HfAuZn4 (P6/mmm)

This crystal was derived from ZrAuZn4 (P6/mmm) by replacing Zr by Hf.

Structure relaxed by r2SCAN in our DFT code. Relaxed separately: PBEsol (our DFT code).

Computing times, on virtual CPUs of a shared AMD EPYC server
Method | k-points | One run
r2SCAN (our DFT code) | 11×11×7 | 35 s on 1 CPU
PBEsol (our DFT code) | 11×11×7 | 27 s on 1 CPU
r2SCAN+SOC (our DFT code) | 11×11×7 | 86 s on 1 CPU
HSE06 (our DFT code) | 9×9×6 | 39 s on 6 CPUs
One run is the wall time to compute the 6-atom cell from scratch, at fixed geometry with those k-points, plus any analysis of its bands, orbitals and charges, which differs between methods.

The plasma energy is the unscreened one, from the bands' slopes on the Fermi surface, which was sampled on a fine grid of its own, and not on the k-mesh. It is not the plasmon's energy, which is shifted by transitions between bands. Among metals that have been measured, Drude fits to optical data mostly come within 10% of such values for simple and noble metals. They are up to about 40% lower for transition metals and their compounds, and lower still for strongly correlated ones. The mean over directions is a root mean square. Spin-orbit coupling can matter with Au and Hf: in tests on metals with 5d elements, it lowered the plasma energy by 5% typically and 17% at most. The product ρλ of resistivity and mean free path follows from the Fermi surface alone, which was sampled on a fine grid of its own, and not on the k-mesh. It assumes one mean free path λ for all electrons, and gives neither ρ nor λ by itself. The smaller it is, the less resistivity a thin film's or wire's surfaces add. As a guide to real films it is rough: among metals that have been measured, fits to resistivity against thickness match it for some, and are larger for most, at times tenfold. The mean over directions is a harmonic one, and can be far from the value in any one direction: here the values in the basal plane and along c differ by a factor of up to 1.6. Spin-orbit coupling can matter with Au and Hf: in tests on W and Pt, it raised ρλ by 10 to 25%.

The crystal is hexagonal (P6/mmm). Its primitive cell in extended XYZ format, in Å:
6
Lattice="4.3003 0 0 -2.1502 3.7242 0 0 0 5.9016" pbc="T T T"
Zn 0 2.483 1.484
Zn 2.15 1.241 4.418
Zn 2.15 1.241 1.484
Zn 0 2.483 4.418
Hf 0 0 0
Au 0 0 2.951

Method | Formation energy (eV/atom) | Volume per atom (Å³) | Drude plasma energy (mean over directions), in eV | Resistivity times mean free path, ρλ (mean over directions), in 10⁻¹⁶ Ω m²
r2SCAN | −0.236 | 15.75 | 5.83 | 11.6
PBEsol | −0.236 | 15.46 | 5.72 | 11.4

It has no band gap in r2SCAN, and the states at the Fermi level are mainly Hf d and Zn p. It has none in HSE06 either. rMS-RPBEl in the program VASP has no result, as its relaxation didn't settle in 14 steps.

At 0 K, PBEsol finds an imaginary vibration in a supercell of 192 atoms, which may only come from too few k-points, though PBEsol in the program VASP finds no imaginary vibration at the zone centre.